Relaxed structures: CaCl2

In CaCl2, every Cl atom was replaced by F, Br or I. Each began in the structure of CaCl2, and the atoms and the lattice relaxed within its symmetry.

CaCl2 (Pnnm), relaxed in r2SCAN+D4 (our DFT code):
{"group": "Pnnm", "cell": {"a": 6.191, "b": 6.47, "c": 4.137}, "sites": [["Ca", "2a", 0, 0, 0], ["Cl", "4g", 0.2338, 0.8376, 0.5]]}

CaCl2 (Pnnm), relaxed in PBE (SIESTA):
{"group": "Pnnm", "cell": {"a": 6.353, "b": 6.527, "c": 4.226}, "sites": [["Ca", "2a", 0, 0, 0], ["Cl", "4g", 0.2171, 0.8258, 0.5]]}

CaF2 (Pnnm), relaxed in PBEsol (our DFT code):
{"group": "Pnnm", "cell": {"a": 5.154, "b": 5.156, "c": 3.54}, "sites": [["Ca", "2a", 0, 0, 0], ["F", "4g", 0.1969, 0.8119, 0.5]]}

CaF2 (Pnnm), relaxed in PBE (SIESTA):
{"group": "Pnnm", "cell": {"a": 5.239, "b": 5.244, "c": 3.605}, "sites": [["Ca", "2a", 0, 0, 0], ["F", "4g", 0.1937, 0.8091, 0.5]]}

CaBr2 (Pnnm), unstable to distortion according to a learned potential, relaxed in r2SCAN+D4 (our DFT code):
{"group": "Pnnm", "cell": {"a": 6.531, "b": 6.909, "c": 4.314}, "sites": [["Br", "4g", 0.2407, 0.8409, 0.5], ["Ca", "2a", 0, 0, 0]]}

CaBr2 (Pnnm), unstable to distortion according to a learned potential, relaxed in PBE (SIESTA):
{"group": "Pnnm", "cell": {"a": 6.638, "b": 6.985, "c": 4.403}, "sites": [["Br", "4g", 0.2374, 0.842, 0.5], ["Ca", "2a", 0, 0, 0]]}

CaI2 (Pnnm), relaxed in r2SCAN+D4 (our DFT code):
{"group": "Pnnm", "cell": {"a": 7.078, "b": 7.564, "c": 4.589}, "sites": [["Ca", "2a", 0, 0, 0], ["I", "4g", 0.2456, 0.8418, 0.5]]}

CaI2 (Pnnm), relaxed in PBE (SIESTA):
{"group": "Pnnm", "cell": {"a": 7.166, "b": 7.658, "c": 4.661}, "sites": [["Ca", "2a", 0, 0, 0], ["I", "4g", 0.2446, 0.8448, 0.5]]}

CaBr2 (Pnnm), held on the lattice of CaCl2, relaxed in r2SCAN+D4 (our DFT code):
{"group": "Pnnm", "cell": {"a": 6.19, "b": 6.47, "c": 4.137}, "sites": [["Br", "4g", 0.2384, 0.3602, 0], ["Ca", "2a", 0, 0, 0]]}
